Crystal record: AgMn2TlTe4 (I-42m)

AgMn2TlTe4 was modelled from AgMn2InTe4 (I-42m) by replacing In by Tl.

Structure relaxed by HSE06 in our DFT code. Relaxed separately: r2SCAN (our DFT code) and the machine-learned potential SevenNet-l3i5.

Computing times, on virtual CPUs of a shared AMD EPYC server
Method | k-points | One run
HSE06 (our DFT code) | 3×3×3 | 92 s on 2 CPUs
r2SCAN (our DFT code) | 5×5×5 | 2.4 min on 1 CPU
MS0 (VASP) | 5×5×5 | not given
mBJ (VASP) | 5×5×5 | not given
HISS (our DFT code) | 3×3×3 | 1.7 min on 2 CPUs
SevenNet-l3i5 | n/a | under 1 s on 1 CPU
PBEsol+DMFT (w2dynamics) | 6×6×6 | not given
One run is the wall time to compute the 8-atom cell from scratch, at fixed geometry with those k-points, plus any analysis of its bands, orbitals and charges, which differs between methods. Semilocal runs correct the energies, forces and stresses of HSE06 (our DFT code) and HISS (our DFT code) for a coarse k-mesh, and a single run's time leaves them out. DMFT's k-points and times are for primitive cells, which can have fewer atoms, and one run covers its bands and all the iterations of its loop.

Spin-orbit coupling is left out of the properties listed below, though the crystal holds Te and Tl. The formation energy's elemental references include antiferromagnetic fcc Mn. The HSE06 k-mesh is coarse, which can put its gap about 0.05 eV off. Bulk AgMn2TlTe4 was computed with one antiparallel order, which can lower its symmetry. At its relaxed geometry under PBEsol, the parallel order ends about 120 meV per magnetic atom higher, and no other order was tried.

The crystal is tetragonal (I-42m). Its primitive cell in fractional coordinates:
a, b, c = 7.881, 7.881, 7.881 Å; α, β, γ = 131.37°, 131.37°, 71.23°
Mn 0.25 0.75 0.5
Mn 0.75 0.25 0.5
Ag 0 0 0
Tl 0.5 0.5 0
Te 0.8842 0.3763 0
Te 0.6237 0.6237 0.5079
Te 0.3763 0.8842 0
Te 0.1158 0.1158 0.4921

Property | HSE06 | r2SCAN | SevenNet-l3i5
Band gap (eV) | 1.39 | 0.85 | n/a
Formation energy (eV/atom) | −0.469 | −0.385 | −0.138
Volume per atom (Å³) | 33.73 | 33.15 | 33.85
Bulk modulus (GPa) | n/a | n/a | 42
Harmonic-mean electron mass (m_e) | n/a | 0.628 | n/a
Harmonic-mean hole mass (m_e) | n/a | 0.42 | n/a

Local-orbital LDA in the program CP2K disagrees on the harmonic-mean hole mass, giving 1.40 m_e. PBEsol in our DFT code disagrees on the harmonic-mean hole mass, giving 1.26 m_e. Dynamical mean-field theory (PBEsol+DMFT in w2dynamics; U = 6 eV and J = 0.76 eV on Mn d; a static U of 2 eV on Te p) describes the paramagnet at 600 K. Such results depend on U and J, and a gap is typically 0.6 eV off. The paramagnet is an insulator, whose states are 9% Mn d just below the gap and 5% just above. It has a gap of about 0.6 eV and unscreened d moments of up to 4.8 μB.

At 0 K, HSE06 finds no imaginary vibration at the zone centre.